Relaxed structures: GeSb2Se4

In GeSb2Se4, every Se atom was replaced by S or Te. Each began in the structure of GeSb2Se4, and the atoms and the lattice relaxed within its symmetry.

GeSb2S4 (I-4m2), held on the lattice of GeSb2Se4, relaxed in PBEsol (Quantum ESPRESSO):
{"group": "I-4m2", "cell": {"a": 5.649, "c": 11.145}, "sites": [["Ge", "2a", 0, 0, 0], ["S", "4e", 0, 0, 0.2514], ["S", "4f", 0, 0.5, 0.5052], ["Sb", "2b", 0, 0, 0.5], ["Sb", "2d", 0, 0.5, 0.75]]}
